Relaxed structures: Ti5Al2C3

A uniaxial stress strained Ti5Al2C3 along [0001]. Positive strain is tensile. Indices refer to the conventional cell of the ordered crystal (R-3m). The atoms and the rest of the lattice relaxed, so that the only stress is the imposed one.

Ti5Al2C3 (R-3m), -1% uniaxial strain along [0001], relaxed in PBE (VASP):
{"group": "R-3m", "cell": {"a": 3.08, "c": 48.082}, "sites": [["Al", "6c", 0, 0, 0.4039], ["C", "3a", 0, 0, 0], ["C", "6c", 0, 0, 0.1399], ["Ti", "3b", 0, 0, 0.5], ["Ti", "6c", 0, 0, 0.2156], ["Ti", "6c", 0, 0, 0.3096]]}

Ti5Al2C3 (R-3m), -0.5% uniaxial strain along [0001], relaxed in PBE (VASP):
{"group": "R-3m", "cell": {"a": 3.077, "c": 48.325}, "sites": [["Al", "6c", 0, 0, 0.4039], ["C", "3a", 0, 0, 0], ["C", "6c", 0, 0, 0.14], ["Ti", "3b", 0, 0, 0.5], ["Ti", "6c", 0, 0, 0.2155], ["Ti", "6c", 0, 0, 0.3097]]}

Ti5Al2C3 (R-3m), +0.5% uniaxial strain along [0001], relaxed in PBE (VASP):
{"group": "R-3m", "cell": {"a": 3.072, "c": 48.811}, "sites": [["Al", "6c", 0, 0, 0.4039], ["C", "3a", 0, 0, 0], ["C", "6c", 0, 0, 0.1401], ["Ti", "3b", 0, 0, 0.5], ["Ti", "6c", 0, 0, 0.2153], ["Ti", "6c", 0, 0, 0.3098]]}

Ti5Al2C3 (R-3m), +1% uniaxial strain along [0001], relaxed in PBE (VASP):
{"group": "R-3m", "cell": {"a": 3.07, "c": 49.053}, "sites": [["Al", "6c", 0, 0, 0.4039], ["C", "3a", 0, 0, 0], ["C", "6c", 0, 0, 0.1401], ["Ti", "3b", 0, 0, 0.5], ["Ti", "6c", 0, 0, 0.2152], ["Ti", "6c", 0, 0, 0.3098]]}

Ti5Al2C3 (R-3m), +1% uniaxial strain along [0001], other dimensions held, relaxed in PBE (VASP):
{"group": "R-3m", "cell": {"a": 3.075, "c": 49.053}, "sites": [["Al", "6c", 0, 0, 0.404], ["C", "3a", 0, 0, 0], ["C", "6c", 0, 0, 0.1401], ["Ti", "3b", 0, 0, 0.5], ["Ti", "6c", 0, 0, 0.2152], ["Ti", "6c", 0, 0, 0.3099]]}
